Relaxed structures: NaBiS2

Films of NaBiS2 with (11-20) faces were cut to different thicknesses. Each has the bulk's composition, and bare surfaces. Indices refer to the conventional cell of the ordered crystal (R-3m). On the cubic axes of the simpler crystal in which Na and Bi aren't told apart, (11-20) is of the type {110}. The in-plane lattice was held at the bulk's, and all atoms relaxed.

The (11-20) surface of NaBiS2 (R-3m), 4.0 Å film, relaxed in PBEsol (GPAW):
8
Lattice="7.1088 0.0001 0 -2.2652 6.5708 0 0 0 15.0066" pbc="T T F"
Na 3.554 0 6.706
S 1.108 1.536 6.674
Bi -1.133 3.285 6.675
S 3.736 5.035 6.674
Bi 0 0 8.331
S 4.868 1.75 8.333
Na 2.422 3.285 8.3
S -0.025 4.821 8.333

The (11-20) surface of NaBiS2 (R-3m), 8.0 Å film, relaxed in PBEsol (GPAW):
16
Lattice="7.1088 0.0001 0 -2.2652 6.5708 0 0 0 19.0198" pbc="T T F"
Na 3.554 0 6.525
S 1.115 1.604 6.547
S 3.728 4.967 6.547
Bi -1.133 3.285 6.625
Bi 0 0 8.232
S 4.831 1.709 8.286
Na 2.422 3.285 8.333
S 0.012 4.862 8.286
Na 3.554 0 10.686
S 1.145 1.576 10.734
S 3.699 4.995 10.734
Bi -1.133 3.285 10.788
Bi 0 0 12.395
S 4.861 1.682 12.473
Na 2.422 3.285 12.494
S -0.017 4.889 12.473

The (11-20) surface of NaBiS2 (R-3m), 12.0 Å film, relaxed in PBEsol (GPAW):
24
Lattice="7.1088 0.0001 0 -2.2652 6.5708 0 0 0 23.0329" pbc="T T F"
Na 3.554 0 6.524
S 1.114 1.621 6.519
S 3.73 4.95 6.519
Bi -1.133 3.285 6.614
Bi 0 0 8.226
S 4.839 1.717 8.311
S 0.004 4.854 8.311
Na 2.422 3.285 8.369
Na 3.554 0 10.546
S 1.149 1.627 10.604
S 3.695 4.944 10.604
Bi -1.133 3.285 10.664
Bi 0 0 12.369
S 4.828 1.659 12.429
S 0.016 4.912 12.429
Na 2.422 3.285 12.487
Na 3.554 0 14.664
S 1.137 1.568 14.722
S 3.707 5.003 14.722
Bi -1.133 3.285 14.807
Bi 0 0 16.419
S 4.862 1.665 16.513
Na 2.422 3.285 16.509
S -0.019 4.906 16.513

The (11-20) surface of NaBiS2 (R-3m), 16.1 Å film, relaxed in PBEsol (GPAW):
32
Lattice="7.1088 0.0001 0 -2.2652 6.5708 0 0 0 27.0461" pbc="T T F"
Na 3.554 0 6.525
S 1.111 1.626 6.516
S 3.733 4.945 6.516
Bi -1.133 3.285 6.617
Bi 0 0 8.234
S 4.839 1.716 8.324
S 0.004 4.855 8.324
Na 2.422 3.285 8.379
Na 3.554 0 10.538
S 1.15 1.636 10.57
Bi -1.133 3.285 10.618
S 3.694 4.935 10.57
Bi 0 0 12.389
S 4.838 1.675 12.446
S 0.006 4.896 12.446
Na 2.422 3.285 12.5
Na 3.554 0 14.546
S 1.139 1.61 14.6
S 3.705 4.96 14.6
Bi -1.133 3.285 14.657
Bi 0 0 16.428
S 4.826 1.65 16.477
Na 2.422 3.285 16.508
S 0.017 4.921 16.477
Na 3.554 0 18.667
S 1.137 1.569 18.723
S 3.707 5.002 18.723
Bi -1.133 3.285 18.812
Bi 0 0 20.43
S 4.866 1.659 20.53
Na 2.422 3.285 20.521
S -0.022 4.912 20.53
